Relaxed structures from a DFT study of Ti on Zr's site in ZrO2 (P42/nmc)

They can include metastable forms and reference structures, such as a clean host or a free molecule. Learned potentials proposed many of the starting structures, and made any amorphous part.

A periodic cell (O40TiZr19), relaxed in r2SCAN:
60
Lattice="3.6008 7.2017 -5.2272 3.6008 7.2017 5.2272 7.2017 -3.6008 -5.2272" pbc="T T T"
O 9.932 2.781 -8.107
O 8.093 4.468 -7.584
Zr 6.332 4.492 -6.563
Zr 9.951 4.497 -6.508
O 6.324 2.747 -5.494
O 9.888 2.652 -5.493
O 6.297 6.271 -5.533
O 9.884 6.342 -5.494
O 13.474 9.911 -5.488
O 8.037 0.897 -4.973
O 4.387 4.464 -4.975
O 8.172 4.501 -4.972
O 11.786 8.071 -4.965
O 8.053 8.116 -4.911
Zr 8.113 -0.89 -3.936
Zr 4.514 2.69 -3.91
Zr 8.101 2.698 -3.921
Zr 4.505 6.252 -3.934
Zr 8.093 6.287 -3.935
Zr 11.654 6.297 -3.909
Zr 8.099 9.948 -3.936
Zr 11.704 9.899 -3.922
O 6.3 6.101 -2.954
O 6.306 10.101 -2.955
O 6.34 -1.02 -2.869
O 2.685 2.647 -2.934
O 9.906 2.629 -2.873
O 6.299 2.766 -2.873
O 9.867 6.418 -2.871
O 9.875 9.816 -2.88
O 8.056 0.919 -2.35
O 8.152 4.48 -2.351
O 11.715 8.133 -2.358
O 8.148 11.724 -2.351
O 4.533 0.889 -2.311
O 4.459 4.477 -2.35
O 4.673 8.097 -2.258
O 7.933 8.105 -2.254
Zr 2.703 0.9 -1.31
Zr 6.312 0.927 -1.281
Zr 2.673 4.508 -1.336
Zr 6.307 4.545 -1.336
Zr 9.896 4.471 -1.281
Ti 6.302 8.1 -1.305
Zr 9.856 8.104 -1.282
Zr 6.301 11.656 -1.337
O 6.312 6.466 -0.361
O 6.305 9.734 -0.363
O 2.713 2.729 -0.306
O 6.339 2.689 -0.26
O 9.929 6.257 -0.268
O 0.954 0.882 0.314
O 4.62 4.535 0.251
O 8.022 4.528 0.263
O 4.312 8.103 0.333
O 8.303 8.097 0.338
Zr 4.491 6.309 1.316
Zr 8.15 6.302 1.319
O 6.319 6.352 2.294
O 4.472 8.111 2.914

A periodic cell (O40TiZr19, charge +2), relaxed in r2SCAN:
60
Lattice="3.6008 7.2017 -5.2272 3.6008 7.2017 5.2272 7.2017 -3.6008 -5.2272" pbc="T T T"
O 9.991 2.913 -8.095
O 7.984 4.479 -7.655
Zr 6.207 4.488 -6.584
Zr 9.669 4.524 -6.505
O 6.299 2.721 -5.521
O 9.914 2.704 -5.451
O 6.263 6.274 -5.524
O 9.892 6.335 -5.464
O 13.519 9.869 -5.512
O 8.075 0.96 -5.056
O 4.469 4.453 -5.056
O 8.097 4.528 -5.014
O 8.039 8.114 -4.995
O 11.774 8.087 -5.022
Zr 8.086 -0.801 -4.031
Zr 4.495 2.686 -3.957
Zr 4.504 6.21 -4.028
Zr 11.728 9.928 -3.953
Zr 8.072 2.725 -3.937
Zr 8.059 6.34 -3.911
Zr 11.688 6.401 -3.866
Zr 8.034 9.877 -3.93
O 6.381 -1.157 -2.887
O 2.722 2.661 -2.893
O 6.291 2.733 -2.896
O 9.852 2.68 -2.853
O 9.9 6.414 -2.882
O 6.226 6.47 -2.873
O 6.211 9.788 -2.886
O 9.88 9.837 -2.933
O 4.539 0.804 -2.392
O 8.049 0.869 -2.431
O 4.508 4.529 -2.434
O 8.093 4.582 -2.404
O 11.797 8.161 -2.429
O 8.027 11.654 -2.436
O 8.097 8.121 -2.349
Zr 9.975 8.129 -1.35
Zr 2.7 0.902 -1.339
Zr 6.3 0.913 -1.304
Zr 2.767 4.549 -1.322
Zr 6.304 4.531 -1.339
Zr 9.883 4.487 -1.292
Zr 6.224 11.611 -1.333
Ti 6.645 8.066 -1.184
O 4.626 8.084 -1.14
O 2.689 2.748 -0.3
O 6.354 2.698 -0.299
O 9.937 6.316 -0.289
O 6.44 6.357 -0.293
O 6.398 9.79 -0.3
O 4.552 4.497 0.201
O 8.139 4.495 0.211
O 8.151 8.083 0.208
O 4.515 8.097 0.341
O 0.919 0.901 0.363
Zr 8.102 6.262 1.297
Zr 4.43 6.191 1.358
O 6.257 6.291 2.32
O 4.466 8.118 2.86

A periodic cell (O40TiZr19, charge -2, atomic moments summing to 1.8 μB), relaxed in r2SCAN:
60
Lattice="3.6008 7.2017 -5.2272 3.6008 7.2017 5.2272 7.2017 -3.6008 -5.2272" pbc="T T T"
O 9.885 2.638 -8.115
O 8.129 4.509 -7.559
Zr 6.325 4.513 -6.514
Zr 9.951 4.519 -6.542
O 6.358 2.699 -5.535
O 9.848 2.714 -5.526
O 6.298 6.337 -5.477
O 9.9 6.328 -5.541
O 13.512 9.877 -5.496
O 8.119 8.117 -4.986
O 8.14 0.888 -4.921
O 4.56 4.503 -4.918
O 8.065 4.532 -4.925
O 11.642 8.124 -4.941
Zr 8.111 -0.92 -3.901
Zr 4.446 2.7 -3.915
Zr 8.089 2.709 -3.921
Zr 4.498 6.327 -3.898
Zr 8.062 6.337 -3.904
Zr 11.692 6.295 -3.948
Zr 8.069 9.89 -3.901
Zr 11.688 9.918 -3.915
O 6.291 -0.827 -2.912
O 6.273 2.646 -2.919
O 9.901 2.754 -2.909
O 6.285 6.215 -2.87
O 9.881 6.233 -2.909
O 6.291 9.996 -2.866
O 9.892 9.978 -2.9
O 2.665 2.715 -2.849
O 4.457 0.911 -2.356
O 4.448 8.104 -2.425
O 8.131 8.118 -2.431
O 8.104 0.949 -2.308
O 4.472 4.468 -2.299
O 8.068 4.459 -2.304
O 11.651 8.092 -2.332
O 8.104 11.739 -2.293
Zr 2.685 0.912 -1.302
Zr 6.284 0.944 -1.332
Zr 2.648 4.501 -1.285
Zr 9.89 4.475 -1.326
Zr 6.265 4.569 -1.28
Ti 6.292 8.119 -1.309
Zr 9.83 8.094 -1.316
Zr 6.301 11.654 -1.285
O 6.286 2.742 -0.278
O 9.909 6.294 -0.308
O 2.691 2.679 -0.245
O 6.299 6.277 -0.183
O 6.291 9.953 -0.18
O 0.875 0.898 0.247
O 4.436 4.512 0.307
O 8.153 4.505 0.288
O 4.402 8.103 0.272
O 8.183 8.119 0.261
Zr 4.521 6.322 1.307
Zr 8.078 6.338 1.282
O 6.309 6.285 2.378
O 4.517 8.093 2.877

A periodic cell (O40TiZr19, charge -1, atomic moments summing to 0.9 μB), relaxed in r2SCAN:
60
Lattice="3.6008 7.2017 -5.2272 3.6008 7.2017 5.2272 7.2017 -3.6008 -5.2272" pbc="T T T"
O 9.913 2.741 -8.12
O 8.1 4.485 -7.571
Zr 6.332 4.501 -6.535
Zr 9.958 4.507 -6.543
O 6.322 2.721 -5.513
O 9.89 2.677 -5.513
O 6.306 6.292 -5.505
O 9.893 6.334 -5.524
O 13.491 9.904 -5.501
O 8.073 8.109 -4.953
O 11.747 8.09 -4.952
O 8.078 0.892 -4.947
O 4.455 4.493 -4.944
O 8.13 4.506 -4.947
Zr 8.112 -0.909 -3.916
Zr 4.495 2.691 -3.93
Zr 8.102 2.699 -3.921
Zr 4.514 6.301 -3.904
Zr 8.095 6.306 -3.914
Zr 11.705 6.287 -3.941
Zr 8.09 9.898 -3.904
Zr 11.704 9.899 -3.923
O 6.311 -0.951 -2.901
O 2.692 2.667 -2.892
O 6.296 2.726 -2.898
O 9.911 2.672 -2.898
O 6.304 6.168 -2.907
O 9.897 6.349 -2.902
O 9.894 9.857 -2.892
O 6.301 10.031 -2.907
O 4.512 0.899 -2.34
O 8.082 0.918 -2.33
O 4.469 4.486 -2.321
O 8.127 4.483 -2.331
O 4.576 8.095 -2.332
O 8.03 8.104 -2.33
O 11.708 8.117 -2.344
O 8.138 11.716 -2.321
Zr 2.704 0.9 -1.31
Zr 6.303 0.928 -1.31
Zr 2.673 4.499 -1.308
Zr 9.905 4.471 -1.31
Zr 6.297 4.552 -1.304
Ti 6.303 8.101 -1.306
Zr 9.85 8.094 -1.315
Zr 6.311 11.649 -1.303
O 2.703 2.708 -0.278
O 6.321 2.695 -0.273
O 9.919 6.266 -0.297
O 6.31 6.372 -0.287
O 6.304 9.829 -0.287
O 0.933 0.889 0.273
O 4.552 4.506 0.284
O 8.062 4.508 0.275
O 4.376 8.099 0.287
O 8.234 8.101 0.289
Zr 4.51 6.307 1.297
Zr 8.103 6.311 1.287
O 6.313 6.331 2.335
O 4.494 8.101 2.887

A periodic cell (O40TiZr19, charge +2), relaxed in HSE06:
60
Lattice="3.6008 7.2017 -5.2272 3.6008 7.2017 5.2272 7.2017 -3.6008 -5.2272" pbc="T T T"
O 9.988 2.914 -8.104
O 7.982 4.475 -7.637
Zr 6.201 4.489 -6.586
Zr 9.673 4.525 -6.506
O 6.302 2.722 -5.538
O 9.902 2.699 -5.46
O 6.262 6.275 -5.539
O 9.884 6.336 -5.477
O 13.519 9.867 -5.522
O 8.067 0.958 -5.044
O 4.473 4.454 -5.045
O 8.108 4.53 -5.004
O 8.043 8.12 -4.974
O 11.786 8.077 -5.008
Zr 8.084 -0.806 -4.029
Zr 4.494 2.686 -3.964
Zr 4.507 6.214 -4.025
Zr 8.069 2.726 -3.945
Zr 8.057 6.34 -3.911
Zr 11.688 6.396 -3.862
Zr 8.03 9.884 -3.925
Zr 11.727 9.927 -3.949
O 6.376 -1.161 -2.894
O 2.723 2.656 -2.905
O 6.288 2.733 -2.913
O 9.845 2.686 -2.865
O 9.899 6.428 -2.895
O 6.227 6.469 -2.893
O 6.212 9.813 -2.906
O 9.877 9.832 -2.947
O 4.534 0.798 -2.377
O 8.045 0.868 -2.416
O 4.509 4.533 -2.42
O 8.093 4.588 -2.391
O 11.799 8.151 -2.42
O 8.024 11.667 -2.428
O 8.088 8.123 -2.319
Zr 9.978 8.124 -1.35
Zr 2.693 0.903 -1.335
Zr 6.297 0.911 -1.302
Zr 2.769 4.549 -1.323
Zr 6.307 4.525 -1.338
Zr 9.879 4.484 -1.283
Zr 6.221 11.61 -1.33
Ti 6.661 8.058 -1.165
O 4.635 8.08 -1.128
O 6.361 2.698 -0.316
O 2.69 2.75 -0.312
O 9.944 6.314 -0.299
O 6.463 6.359 -0.31
O 6.417 9.78 -0.314
O 4.553 4.507 0.211
O 8.139 4.49 0.229
O 8.149 8.079 0.224
O 4.509 8.096 0.296
O 0.924 0.902 0.374
Zr 8.097 6.258 1.301
Zr 4.422 6.198 1.363
O 6.25 6.29 2.304
O 4.46 8.12 2.87

A periodic cell (O40TiZr19), relaxed in HSE06:
60
Lattice="3.6008 7.2017 -5.2272 3.6008 7.2017 5.2272 7.2017 -3.6008 -5.2272" pbc="T T T"
O 9.934 2.782 -8.121
O 8.096 4.466 -7.569
Zr 6.331 4.492 -6.564
Zr 9.953 4.498 -6.51
O 6.323 2.746 -5.508
O 9.891 2.654 -5.509
O 6.298 6.271 -5.547
O 9.886 6.341 -5.504
O 13.472 9.908 -5.502
O 8.036 0.898 -4.958
O 4.386 4.462 -4.964
O 8.175 4.501 -4.959
O 11.788 8.069 -4.95
O 8.049 8.117 -4.899
Zr 8.113 -0.891 -3.935
Zr 4.513 2.689 -3.911
Zr 8.104 2.7 -3.921
Zr 4.507 6.254 -3.938
Zr 8.09 6.286 -3.933
Zr 11.657 6.295 -3.904
Zr 8.099 9.949 -3.935
Zr 11.704 9.9 -3.922
O 6.298 6.098 -2.969
O 6.305 10.104 -2.97
O 6.34 -1.02 -2.88
O 2.687 2.644 -2.946
O 9.906 2.629 -2.888
O 6.301 2.769 -2.887
O 9.864 6.42 -2.881
O 9.874 9.816 -2.894
O 4.532 0.89 -2.296
O 8.058 0.918 -2.336
O 4.462 4.478 -2.338
O 8.151 4.48 -2.336
O 11.713 8.134 -2.342
O 8.147 11.722 -2.339
O 4.68 8.097 -2.242
O 7.926 8.104 -2.239
Zr 2.7 0.898 -1.312
Zr 6.313 0.926 -1.281
Zr 2.674 4.508 -1.338
Zr 6.308 4.548 -1.336
Zr 9.896 4.47 -1.28
Ti 6.302 8.099 -1.306
Zr 9.854 8.103 -1.282
Zr 6.303 11.655 -1.338
O 6.309 6.474 -0.376
O 6.304 9.726 -0.379
O 2.713 2.727 -0.319
O 6.338 2.69 -0.276
O 9.926 6.258 -0.279
O 0.957 0.883 0.328
O 4.622 4.537 0.262
O 8.022 4.528 0.277
O 4.309 8.104 0.347
O 8.305 8.097 0.352
Zr 4.492 6.311 1.318
Zr 8.149 6.303 1.319
O 6.319 6.355 2.281
O 4.471 8.109 2.928

A periodic cell (O40TiZr19, charge -1, net moment 1 μB), relaxed in HSE06:
60
Lattice="3.6008 7.2017 -5.2272 3.6008 7.2017 5.2272 7.2017 -3.6008 -5.2272" pbc="T T T"
O 9.912 2.736 -8.133
O 8.103 4.484 -7.555
Zr 6.332 4.504 -6.537
Zr 9.959 4.506 -6.543
O 6.325 2.723 -5.529
O 9.887 2.675 -5.528
O 6.306 6.294 -5.519
O 9.89 6.332 -5.535
O 13.491 9.902 -5.516
O 8.082 0.89 -4.931
O 4.459 4.493 -4.931
O 8.127 4.508 -4.932
O 8.072 8.111 -4.939
O 11.743 8.091 -4.938
Zr 8.113 -0.913 -3.912
Zr 4.491 2.689 -3.934
Zr 8.104 2.7 -3.921
Zr 4.515 6.301 -3.903
Zr 8.09 6.309 -3.91
Zr 11.705 6.285 -3.939
Zr 8.091 9.901 -3.901
Zr 11.705 9.9 -3.922
O 6.309 -0.947 -2.913
O 2.692 2.667 -2.905
O 6.294 2.722 -2.914
O 9.913 2.677 -2.915
O 6.301 6.157 -2.924
O 9.896 6.346 -2.914
O 9.897 9.863 -2.906
O 6.303 10.043 -2.924
O 4.51 0.899 -2.325
O 8.081 0.92 -2.316
O 4.471 4.483 -2.309
O 8.129 4.479 -2.316
O 4.561 8.094 -2.321
O 8.045 8.105 -2.321
O 11.706 8.117 -2.328
O 8.137 11.717 -2.31
Zr 2.7 0.897 -1.311
Zr 6.302 0.927 -1.308
Zr 2.673 4.497 -1.311
Zr 9.907 4.47 -1.308
Zr 6.299 4.554 -1.304
Ti 6.303 8.099 -1.306
Zr 9.849 8.094 -1.315
Zr 6.312 11.65 -1.304
O 2.704 2.704 -0.292
O 6.321 2.697 -0.289
O 9.921 6.268 -0.308
O 6.308 6.356 -0.298
O 6.302 9.844 -0.298
O 0.934 0.889 0.288
O 4.55 4.506 0.295
O 8.068 4.506 0.289
O 4.365 8.101 0.305
O 8.245 8.1 0.306
Zr 4.514 6.311 1.295
Zr 8.102 6.312 1.285
O 6.314 6.332 2.32
O 4.495 8.1 2.901

A periodic cell (O40TiZr19, charge -2, net moment 2 μB), relaxed in HSE06:
60
Lattice="3.6008 7.2017 -5.2272 3.6008 7.2017 5.2272 7.2017 -3.6008 -5.2272" pbc="T T T"
O 9.883 2.631 -8.137
O 8.13 4.511 -7.542
Zr 6.331 4.515 -6.512
Zr 9.953 4.526 -6.543
O 6.357 2.7 -5.551
O 9.895 6.333 -5.553
O 9.846 2.715 -5.545
O 6.306 6.336 -5.488
O 13.514 9.878 -5.517
O 8.106 8.121 -4.98
O 8.139 0.889 -4.906
O 4.566 4.504 -4.903
O 8.06 4.528 -4.906
O 11.634 8.123 -4.923
Zr 8.104 -0.925 -3.904
Zr 4.445 2.702 -3.915
Zr 8.088 2.708 -3.921
Zr 4.499 6.329 -3.898
Zr 8.069 6.341 -3.905
Zr 11.696 6.297 -3.947
Zr 8.074 9.89 -3.897
Zr 11.69 9.915 -3.915
O 6.292 -0.819 -2.929
O 2.663 2.711 -2.852
O 6.275 2.652 -2.935
O 9.901 2.752 -2.928
O 6.286 6.204 -2.891
O 9.882 6.23 -2.928
O 6.29 10.009 -2.887
O 9.896 9.983 -2.914
O 4.427 8.103 -2.437
O 8.15 8.113 -2.439
O 4.459 0.917 -2.346
O 8.105 0.948 -2.291
O 4.466 4.47 -2.28
O 8.072 4.458 -2.289
O 11.651 8.094 -2.315
O 8.11 11.737 -2.278
Zr 2.685 0.908 -1.304
Zr 6.284 0.949 -1.33
Zr 2.643 4.503 -1.281
Zr 9.89 4.47 -1.331
Zr 6.266 4.575 -1.28
Ti 6.289 8.113 -1.305
Zr 9.826 8.094 -1.319
Zr 6.306 11.648 -1.281
O 2.688 2.68 -0.259
O 6.284 2.743 -0.295
O 9.908 6.289 -0.327
O 6.298 6.254 -0.168
O 6.289 9.969 -0.165
O 0.884 0.896 0.249
O 4.43 4.513 0.322
O 8.161 4.501 0.304
O 4.387 8.105 0.288
O 8.199 8.119 0.284
Zr 4.522 6.32 1.308
Zr 8.076 6.331 1.282
O 6.309 6.295 2.371
O 4.514 8.087 2.886

A periodic cell (O40TiZr19, charge +1, net moment 1 μB), relaxed in HSE06:
60
Lattice="3.6008 7.2017 -5.2272 3.6008 7.2017 5.2272 7.2017 -3.6008 -5.2272" pbc="T T T"
O 9.91 2.75 -8.128
O 8.084 4.483 -7.588
Zr 6.308 4.464 -6.566
Zr 9.898 4.493 -6.536
O 9.989 2.675 -5.515
O 6.308 2.76 -5.468
O 6.313 6.232 -5.5
O 13.464 9.898 -5.504
O 9.879 6.29 -5.433
O 8.034 0.919 -4.989
O 8.179 4.447 -4.99
O 4.384 4.47 -4.989
O 11.883 7.96 -4.979
O 8.013 8.096 -4.781
Zr 8.076 -0.908 -3.98
Zr 8.031 6.204 -3.984
Zr 4.522 2.673 -3.934
Zr 8.07 2.665 -3.885
Zr 4.495 6.238 -3.943
Zr 11.698 9.829 -3.94
Zr 8.08 9.94 -3.903
Zr 11.541 6.303 -3.804
O 2.674 2.627 -3.077
O 6.25 10.262 -3.088
O 9.91 2.635 -2.896
O 9.887 9.804 -2.865
O 6.325 -0.98 -2.836
O 6.285 2.778 -2.849
O 6.302 6.315 -2.85
O 9.719 6.545 -2.828
O 4.492 4.511 -2.367
O 8.114 4.49 -2.374
O 11.714 8.086 -2.358
O 8.163 11.739 -2.377
O 8.025 0.974 -2.339
O 4.583 8.132 -2.32
O 4.506 0.893 -2.213
O 7.812 8.402 -2.041
Zr 2.702 4.519 -1.358
Zr 6.306 11.688 -1.409
Zr 2.649 0.88 -1.319
Zr 6.297 0.862 -1.284
Zr 6.302 4.445 -1.305
Zr 9.842 4.452 -1.262
Ti 6.1 7.9 -1.298
Zr 9.875 8.109 -1.211
O 6.607 9.625 -0.582
O 2.697 2.72 -0.407
O 9.972 6.221 -0.262
O 6.348 6.371 -0.3
O 6.374 2.622 -0.245
O 4.631 4.507 0.238
O 4.554 8.149 0.24
O 0.975 0.851 0.286
O 8.045 4.484 0.267
O 8.453 8.042 0.466
Zr 4.498 6.301 1.282
Zr 8.121 6.263 1.35
O 6.29 6.395 2.32
O 4.394 8.174 2.879

A periodic cell (O40TiZr19, charge +2), relaxed in DD-RSH-CAM:
60
Lattice="3.6008 7.2017 -5.2272 3.6008 7.2017 5.2272 7.2017 -3.6008 -5.2272" pbc="T T T"
O 9.984 2.911 -8.116
O 7.981 4.474 -7.622
Zr 6.198 4.491 -6.588
Zr 9.676 4.526 -6.503
O 6.3 2.723 -5.553
O 6.258 6.276 -5.552
O 9.899 2.698 -5.472
O 9.884 6.337 -5.488
O 13.522 9.866 -5.535
O 8.061 0.96 -5.035
O 4.478 4.455 -5.036
O 8.118 4.531 -4.995
O 8.043 8.12 -4.958
O 11.794 8.074 -4.995
Zr 8.081 -0.804 -4.03
Zr 4.491 2.689 -3.969
Zr 4.508 6.215 -4.026
Zr 8.069 2.726 -3.949
Zr 8.058 6.34 -3.908
Zr 11.685 6.398 -3.859
Zr 8.026 9.885 -3.924
Zr 11.727 9.926 -3.948
O 9.876 9.83 -2.962
O 6.373 -1.161 -2.904
O 2.721 2.657 -2.919
O 6.286 2.733 -2.932
O 9.843 2.686 -2.878
O 9.896 6.436 -2.905
O 6.229 6.453 -2.91
O 6.213 9.837 -2.926
O 4.53 0.797 -2.362
O 8.041 0.867 -2.401
O 4.509 4.533 -2.406
O 8.096 4.587 -2.378
O 11.797 8.145 -2.409
O 8.024 11.674 -2.419
O 8.081 8.125 -2.298
Zr 9.978 8.123 -1.354
Zr 2.691 0.904 -1.335
Zr 6.296 0.91 -1.303
Zr 2.77 4.548 -1.324
Zr 6.31 4.522 -1.341
Zr 9.878 4.482 -1.278
Zr 6.219 11.611 -1.331
O 4.643 8.079 -1.112
Ti 6.67 8.055 -1.141
O 6.365 2.698 -0.333
O 2.687 2.75 -0.326
O 9.947 6.315 -0.31
O 6.477 6.354 -0.32
O 6.432 9.781 -0.328
O 4.549 4.507 0.223
O 8.142 4.488 0.243
O 8.139 8.076 0.24
O 4.514 8.095 0.3
O 0.923 0.903 0.388
Zr 8.092 6.253 1.304
Zr 4.418 6.195 1.365
O 6.248 6.286 2.292
O 4.458 8.122 2.885

A periodic cell (O40TiZr19), relaxed in DD-RSH-CAM:
60
Lattice="3.6008 7.2017 -5.2272 3.6008 7.2017 5.2272 7.2017 -3.6008 -5.2272" pbc="T T T"
O 9.934 2.781 -8.134
O 8.098 4.466 -7.555
Zr 6.331 4.492 -6.565
Zr 9.955 4.499 -6.511
O 6.299 6.272 -5.559
O 6.322 2.743 -5.522
O 9.892 2.656 -5.523
O 9.887 6.34 -5.517
O 13.472 9.906 -5.515
O 4.385 4.462 -4.952
O 8.035 0.899 -4.945
O 8.176 4.5 -4.946
O 8.048 8.117 -4.887
O 11.787 8.07 -4.937
Zr 8.112 -0.89 -3.936
Zr 4.513 2.689 -3.91
Zr 8.104 2.7 -3.921
Zr 4.507 6.253 -3.939
Zr 8.09 6.286 -3.934
Zr 11.657 6.295 -3.902
Zr 8.1 9.949 -3.935
Zr 11.704 9.9 -3.922
O 2.687 2.643 -2.958
O 6.298 6.094 -2.982
O 6.305 10.107 -2.983
O 6.34 -1.021 -2.893
O 9.905 2.627 -2.901
O 6.301 2.77 -2.899
O 9.864 6.421 -2.893
O 9.875 9.817 -2.907
O 4.532 0.89 -2.284
O 8.061 0.917 -2.322
O 4.464 4.48 -2.325
O 8.149 4.481 -2.322
O 11.711 8.134 -2.328
O 8.145 11.72 -2.326
O 4.683 8.097 -2.229
O 7.923 8.103 -2.225
Zr 2.699 0.897 -1.312
Zr 6.314 0.926 -1.282
Zr 2.674 4.509 -1.338
Zr 9.895 4.47 -1.28
Zr 6.308 4.55 -1.336
Ti 6.302 8.099 -1.306
Zr 9.852 8.103 -1.283
Zr 6.304 11.653 -1.337
O 6.308 6.477 -0.39
O 6.304 9.723 -0.393
O 2.712 2.726 -0.332
O 6.338 2.692 -0.29
O 9.925 6.26 -0.292
O 0.958 0.883 0.34
O 4.623 4.538 0.274
O 8.023 4.527 0.29
O 4.305 8.104 0.36
O 8.308 8.097 0.364
Zr 4.492 6.311 1.32
Zr 8.149 6.303 1.32
O 6.32 6.356 2.269
O 4.472 8.108 2.941

A periodic cell (O40TiZr19, charge -1, net moment 1 μB), relaxed in DD-RSH-CAM:
60
Lattice="3.6008 7.2017 -5.2272 3.6008 7.2017 5.2272 7.2017 -3.6008 -5.2272" pbc="T T T"
O 9.911 2.733 -8.146
O 8.103 4.484 -7.543
Zr 6.335 4.5 -6.533
Zr 9.956 4.507 -6.542
O 9.894 6.332 -5.551
O 6.323 2.719 -5.542
O 9.887 2.679 -5.542
O 6.306 6.295 -5.531
O 13.49 9.901 -5.529
O 8.086 0.892 -4.918
O 4.46 4.492 -4.919
O 8.122 4.507 -4.918
O 8.072 8.111 -4.925
O 11.739 8.093 -4.926
Zr 8.113 -0.908 -3.918
Zr 4.496 2.692 -3.928
Zr 8.103 2.698 -3.923
Zr 4.513 6.296 -3.906
Zr 8.096 6.307 -3.917
Zr 11.699 6.29 -3.939
Zr 8.092 9.904 -3.908
Zr 11.703 9.9 -3.922
O 6.313 -0.946 -2.927
O 2.69 2.667 -2.92
O 6.296 2.718 -2.927
O 9.911 2.681 -2.926
O 6.303 6.154 -2.936
O 9.895 6.345 -2.926
O 9.895 9.867 -2.919
O 6.303 10.046 -2.936
O 4.508 0.9 -2.314
O 8.083 0.92 -2.302
O 4.469 4.487 -2.295
O 8.125 4.481 -2.303
O 4.557 8.095 -2.314
O 8.05 8.104 -2.312
O 11.706 8.117 -2.316
O 8.138 11.714 -2.295
Zr 2.704 0.9 -1.308
Zr 6.301 0.929 -1.31
Zr 2.672 4.498 -1.306
Zr 6.294 4.549 -1.304
Zr 9.906 4.469 -1.31
Ti 6.303 8.1 -1.306
Zr 9.853 8.093 -1.314
Zr 6.311 11.65 -1.304
O 2.702 2.704 -0.304
O 6.322 2.698 -0.302
O 9.918 6.267 -0.323
O 6.309 6.352 -0.305
O 6.304 9.848 -0.304
O 0.934 0.887 0.301
O 4.548 4.508 0.309
O 8.07 4.507 0.301
O 4.363 8.101 0.317
O 8.248 8.1 0.319
Zr 4.508 6.307 1.297
Zr 8.108 6.31 1.29
O 6.313 6.333 2.308
O 4.499 8.099 2.913

A periodic cell (O40TiZr19, charge -2, net moment 2 μB), relaxed in DD-RSH-CAM:
60
Lattice="3.6008 7.2017 -5.2272 3.6008 7.2017 5.2272 7.2017 -3.6008 -5.2272" pbc="T T T"
O 9.88 2.623 -8.153
O 8.132 4.516 -7.526
Zr 6.329 4.513 -6.509
Zr 9.954 4.523 -6.54
O 6.357 2.698 -5.563
O 9.845 2.716 -5.558
O 9.89 6.33 -5.569
O 6.309 6.334 -5.498
O 13.517 9.875 -5.533
O 8.103 8.123 -4.971
O 8.143 0.888 -4.893
O 4.568 4.505 -4.887
O 8.057 4.531 -4.894
O 11.627 8.126 -4.909
Zr 8.104 -0.928 -3.904
Zr 4.441 2.702 -3.914
Zr 8.087 2.709 -3.921
Zr 4.494 6.329 -3.898
Zr 8.071 6.346 -3.906
Zr 11.698 6.3 -3.949
Zr 8.075 9.89 -3.897
Zr 11.69 9.915 -3.915
O 6.29 -0.816 -2.945
O 6.273 2.65 -2.947
O 2.661 2.706 -2.862
O 9.902 2.756 -2.942
O 6.284 6.206 -2.896
O 9.886 6.226 -2.945
O 6.291 10.007 -2.894
O 9.897 9.988 -2.93
O 4.424 8.102 -2.431
O 8.153 8.113 -2.432
O 4.46 0.921 -2.334
O 8.104 0.951 -2.277
O 4.47 4.467 -2.265
O 8.072 4.458 -2.276
O 11.648 8.091 -2.3
O 8.107 11.739 -2.263
Zr 2.686 0.91 -1.302
Zr 6.285 0.948 -1.334
Zr 2.645 4.502 -1.281
Zr 9.89 4.471 -1.33
Zr 6.268 4.572 -1.281
Ti 6.289 8.114 -1.305
Zr 9.826 8.096 -1.316
Zr 6.303 11.649 -1.285
O 2.685 2.682 -0.269
O 6.28 2.744 -0.309
O 9.911 6.291 -0.341
O 6.3 6.251 -0.177
O 6.288 9.974 -0.174
O 0.89 0.895 0.259
O 4.425 4.512 0.339
O 8.166 4.5 0.32
O 4.391 8.104 0.293
O 8.194 8.117 0.291
Zr 4.527 6.319 1.31
Zr 8.076 6.328 1.282
O 6.312 6.3 2.365
O 4.513 8.085 2.896

A periodic cell (O40TiZr19, charge +1, net moment 1 μB), relaxed in DD-RSH-CAM:
60
Lattice="3.6008 7.2017 -5.2272 3.6008 7.2017 5.2272 7.2017 -3.6008 -5.2272" pbc="T T T"
O 9.905 2.748 -8.142
O 8.084 4.492 -7.572
Zr 6.306 4.462 -6.563
Zr 9.899 4.495 -6.534
O 9.994 2.676 -5.53
O 6.309 2.757 -5.477
O 6.317 6.23 -5.509
O 13.467 9.898 -5.523
O 9.88 6.289 -5.442
O 8.021 0.919 -4.982
O 4.382 4.469 -4.98
O 8.182 4.45 -4.972
O 11.884 7.963 -4.968
O 8.012 8.1 -4.776
Zr 8.074 -0.909 -3.98
Zr 8.031 6.216 -3.976
Zr 4.527 2.671 -3.939
Zr 8.066 2.666 -3.888
Zr 4.493 6.236 -3.942
Zr 11.695 9.827 -3.944
Zr 8.076 9.934 -3.889
Zr 11.545 6.301 -3.809
O 2.677 2.627 -3.087
O 6.245 10.27 -3.095
O 9.911 2.633 -2.909
O 6.283 2.785 -2.858
O 6.293 6.308 -2.865
O 9.89 9.808 -2.874
O 6.326 -0.981 -2.844
O 9.728 6.541 -2.835
O 4.488 4.508 -2.356
O 8.112 4.49 -2.358
O 8.16 11.744 -2.368
O 8.025 0.984 -2.332
O 4.583 8.127 -2.302
O 11.711 8.082 -2.347
O 4.508 0.895 -2.204
O 7.801 8.403 -2.024
Zr 2.7 4.522 -1.358
Zr 6.305 11.696 -1.419
Zr 2.652 0.878 -1.315
Zr 6.3 0.858 -1.28
Zr 6.299 4.444 -1.302
Zr 9.843 4.459 -1.262
Ti 6.104 7.89 -1.307
Zr 9.863 8.109 -1.21
O 6.608 9.614 -0.598
O 2.692 2.721 -0.417
O 6.377 2.623 -0.256
O 9.976 6.224 -0.268
O 6.347 6.367 -0.317
O 4.563 8.142 0.25
O 0.977 0.851 0.295
O 4.638 4.498 0.252
O 8.051 4.483 0.28
O 8.455 8.04 0.477
Zr 4.502 6.298 1.271
Zr 8.124 6.263 1.352
O 6.29 6.398 2.308
O 4.397 8.178 2.888
